Relaxed structures: CuCrO2

In CuCrO2, every Cu atom was replaced by Li or Ag. Each began in the structure of CuCrO2, and the atoms and the lattice relaxed within its symmetry.

AgCrO2 (C2/m), spin-polarized, relaxed in PBEsol (VASP):
{"group": "C2/m", "cell": {"a": 4.982, "b": 2.964, "c": 6.43, "beta": 103.97}, "sites": [["Ag", "2a", 0, 0, 0], ["Cr", "2d", 0, 0.5, 0.5], ["O", "4i", 0.1105, 0, 0.3361]]}
